Relaxed structures: Zr4CN3

The amount of O in Zr4CN3 was varied, by putting it in place of one N atom (site 2 of 2) in cells of 32 and 16 atoms. In each cell the atoms and the lattice relaxed.

O substituting for N (site 2 of 2) in Zr4CN3 (R-3m), 8.33% O, relaxed in PBEsol (Quantum ESPRESSO):
{"group": "R-3m", "cell": {"a": 6.491, "c": 31.683}, "sites": [["C", "3b", 0, 0, 0.5], ["C", "9d", 0, 0.5, 0.5], ["N", "6c", 0, 0, 0.2508], ["N", "9e", 0, 0.5, 0], ["N", "18h", 0.0023, 0.5012, 0.7482], ["O", "3a", 0, 0, 0], ["Zr", "6c", 0, 0, 0.1249], ["Zr", "6c", 0, 0, 0.3742], ["Zr", "18h", 0.0004, 0.5002, 0.8749], ["Zr", "18h", 0.0112, 0.5056, 0.3749]]}

O substituting for N (site 2 of 2) in Zr4CN3 (R-3m), 16.7% O, relaxed in PBEsol (Quantum ESPRESSO):
16
Lattice="-3.2447 0 0 1.6223 2.81 0 -1.6223 -0.9367 -21.107" pbc="T T T"
Zr -3.245 0 -19.799
N -1.622 0.937 -18.432
Zr 0 1.873 -17.124
N -3.245 0 -15.83
Zr -1.622 0.937 -14.537
N 0 1.873 -13.228
Zr -3.245 0 -11.861
C -1.622 0.937 -10.553
Zr 0 1.873 -9.223
N -3.245 0 -7.854
Zr -1.622 0.937 -6.627
O 0 1.873 -5.277
Zr -3.245 0 -3.926
N -1.622 0.937 -2.699
Zr 0 1.873 -1.331
C 0 0 0
